Relaxed structures: HfZrS2Te2

One point defect at a time was put into a sheet of HfZrS2Te2: Zr-on-Hf antisite; Te vacancy (next to 1 Hf and 2 Zr). The perfect cell has 36 atoms. Its lattice was held, and the atoms relaxed.

A sheet of HfZrS2Te2, relaxed in PBE:
36
Lattice="11.4187 6.5834 0 -11.4187 6.5834 0 0 0 16.3201" pbc="T T F"
S -5.709 5.447 6.537
S -1.903 5.447 6.537
S 1.903 5.447 6.537
S 5.709 5.447 6.537
S -1.903 12.03 6.537
S 1.903 12.03 6.537
S -3.806 2.228 6.571
S 0 2.228 6.571
S 3.806 2.228 6.571
S -3.806 8.811 6.571
S 0 8.811 6.571
S 3.806 8.811 6.571
Zr -7.612 6.58 7.844
Zr -3.806 6.58 7.844
Zr 0 6.58 7.844
Zr 3.806 6.58 7.844
Zr 7.612 6.58 7.844
Zr 0 13.164 7.844
Hf -5.709 3.297 7.866
Hf -1.903 3.297 7.866
Hf 1.903 3.297 7.866
Hf 5.709 3.297 7.866
Hf -1.903 9.881 7.866
Hf 1.903 9.881 7.866
Te -1.903 1.098 9.785
Te 1.903 1.098 9.785
Te -7.612 4.391 9.792
Te -3.806 4.391 9.792
Te 0 4.391 9.792
Te 3.806 4.391 9.792
Te 7.612 4.391 9.792
Te -5.709 7.681 9.785
Te -1.903 7.681 9.785
Te 1.903 7.681 9.785
Te 5.709 7.681 9.785
Te 0 10.975 9.792

A neutral Te vacancy (next to 1 Hf and 2 Zr) in a sheet of HfZrS2Te2, 36-atom cell, spin-polarized, relaxed in PBE:
35
Lattice="11.4187 6.5834 0 -11.4187 6.5834 0 0 0 16.3201" pbc="T T F"
S -5.552 5.362 6.444
S 1.903 5.61 6.421
S -2.06 11.946 6.444
S -1.856 5.429 6.548
S 5.662 5.429 6.548
S -3.783 2.197 6.588
S 0.084 2.164 6.643
S 3.722 2.164 6.643
S -3.829 8.78 6.588
S -0.009 8.853 6.592
S 3.815 8.853 6.592
S -9.516 5.58 6.653
Hf 1.903 3.583 7.679
Zr -7.329 6.434 7.69
Zr 11.135 6.434 7.69
Hf -1.863 3.28 7.875
Hf 5.669 3.28 7.875
Zr -3.684 6.539 7.909
Zr 7.49 6.539 7.909
Zr -0.008 6.675 7.906
Zr 3.814 6.675 7.906
Hf -1.986 9.82 7.916
Hf 5.792 9.82 7.916
Hf 1.903 9.929 7.886
Te 0.096 4.335 9.75
Te 3.711 4.335 9.75
Te -3.735 4.349 9.823
Te 7.542 4.349 9.823
Te -7.603 4.489 9.76
Te -5.786 7.633 9.755
Te 9.592 7.633 9.755
Te 1.903 7.766 9.823
Te -0.009 11.072 9.76
Te -1.897 7.699 9.873
Te 5.703 7.699 9.873
